Relaxed structures: La2Fe2GeSi

One point defect at a time was put into La2Fe2GeSi: Fe vacancy; Ge vacancy; Fe interstitial. The perfect cell has 24 atoms. Its lattice was held, and the atoms relaxed.

A neutral Fe vacancy in La2Fe2GeSi (P4mm), 24-atom cell, relaxed in r2SCAN:
{"group": "Imm2", "cell": {"a": 8.272, "b": 8.272, "c": 14.26}, "sites": [["Fe", "2a", 0, 0, 0.1515], ["Fe", "2a", 0, 0, 0.6557], ["Fe", "2b", 0, 0.5, 0.6523], ["Fe", "8e", 0.2448, 0.2533, 0.6523], ["Ge", "4d", 0, 0.2508, 0.2306], ["Ge", "4d", 0, 0.2528, 0.741], ["La", "4c", 0.2463, 0.5, 0.3038], ["La", "4c", 0.2468, 0, 0.3071], ["La", "4d", 0, 0.2493, 0.5008], ["La", "4d", 0, 0.256, 0.0077], ["Si", "4c", 0.2438, 0, 0.5825], ["Si", "4c", 0.2475, 0.5, 0.5754]]}

A neutral Fe vacancy in La2Fe2GeSi (P4mm), 24-atom cell, relaxed in PBEsol:
{"group": "Imm2", "cell": {"a": 8.186, "b": 8.186, "c": 13.953}, "sites": [["Fe", "2a", 0, 0, 0.1539], ["Fe", "2a", 0, 0, 0.6541], ["Fe", "2b", 0, 0.5, 0.6521], ["Fe", "8e", 0.2439, 0.2544, 0.6523], ["Ge", "4d", 0, 0.2521, 0.7437], ["Ge", "4d", 0, 0.261, 0.2292], ["La", "4c", 0.2438, 0, 0.3084], ["La", "4c", 0.2475, 0.5, 0.3111], ["La", "4d", 0, 0.2475, 0.4993], ["La", "4d", 0, 0.2553, 0.0013], ["Si", "4c", 0.2478, 0.5, 0.0834], ["Si", "4c", 0.2488, 0.5, 0.5721]]}

A neutral Ge vacancy in La2Fe2GeSi (P4mm), 24-atom cell, relaxed in r2SCAN:
{"group": "I4mm", "cell": {"a": 8.272, "c": 14.26}, "sites": [["Fe", "8d", 0, 0.2467, 0.655], ["Fe", "8d", 0, 0.2499, 0.1519], ["Ge", "2a", 0, 0, 0.746], ["Ge", "4b", 0, 0.5, 0.2362], ["La", "2a", 0, 0, 0.0037], ["La", "2a", 0, 0, 0.5071], ["La", "4b", 0, 0.5, 0.0043], ["La", "8c", 0.2396, 0.2396, 0.2987], ["Si", "8c", 0.2483, 0.2483, 0.5797]]}

A neutral Ge vacancy in La2Fe2GeSi (P4mm), 24-atom cell, relaxed in PBEsol:
{"group": "I4mm", "cell": {"a": 8.186, "c": 13.953}, "sites": [["Fe", "8d", 0, 0.245, 0.154], ["Fe", "8d", 0, 0.246, 0.654], ["Ge", "2a", 0, 0, 0.7481], ["Ge", "4b", 0, 0.5, 0.2374], ["La", "2a", 0, 0, 0.5041], ["La", "2a", 0, 0, 0.9981], ["La", "4b", 0, 0.5, 0.0012], ["La", "8c", 0.2399, 0.2399, 0.3028], ["Si", "8c", 0.2498, 0.2498, 0.577]]}

A neutral Fe interstitial in La2Fe2GeSi (P4mm), 24-atom cell, relaxed in r2SCAN:
25
Lattice="0 -8.2723 0 -8.2723 0 0 4.1361 -4.1361 -7.1299" pbc="T T T"
La -3.89 -8.272 -7.01
La -0.247 -8.272 -7.01
Fe 2.068 -8.272 -6.724
La 2.068 -10.272 -4.427
La 2.068 -6.273 -4.427
La -2.068 -10.39 -4.275
La -2.068 -6.154 -4.275
Ge -4.169 -4.136 -3.365
Ge 0.033 -4.136 -3.365
Ge -4.068 -8.272 -3.304
Ge -0.068 -8.272 -3.304
Fe -6.204 -8.272 -2.228
Fe -4.123 -6.209 -2.159
Fe -0.013 -6.209 -2.159
Fe -6.204 -4.136 -2.169
Fe -2.068 -4.136 -2.246
Fe -4.123 -2.063 -2.159
Fe -0.013 -2.063 -2.159
Fe -2.068 -8.272 -1.908
Si -6.204 -6.25 -1.174
Si -6.204 -2.023 -1.174
Si -2.068 -6.067 -1.017
Si -2.068 -2.206 -1.017
La -8.26 -8.272 -0.004
La -4.148 -8.272 -0.004

A neutral Fe interstitial in La2Fe2GeSi (P4mm), 24-atom cell, relaxed in PBEsol:
25
Lattice="0 -8.1863 0 -8.1863 0 0 4.0931 -4.0931 -6.9764" pbc="T T T"
La -4.075 -4.093 -6.938
La -0.018 -4.093 -6.938
La -3.828 -8.186 -6.835
La -0.265 -8.186 -6.835
Fe 2.047 -8.186 -6.531
La 2.047 -10.184 -4.354
La 2.047 -6.188 -4.354
La -2.047 -10.283 -4.243
La -2.047 -6.09 -4.243
Ge -4.018 -8.186 -3.278
Ge -0.075 -8.186 -3.278
Ge -4.119 -4.093 -3.325
Ge 0.026 -4.093 -3.325
Fe -6.14 -8.186 -2.202
Fe -2.047 -4.093 -2.187
Fe -4.076 -6.144 -2.111
Fe -0.017 -6.144 -2.111
Fe -6.14 -4.093 -2.122
Fe -4.076 -2.043 -2.111
Fe -0.017 -2.043 -2.111
Fe -2.047 -8.186 -1.867
Si -6.14 -6.196 -1.112
Si -6.14 -1.991 -1.112
Si -2.047 -6.009 -0.961
Si -2.047 -2.177 -0.961
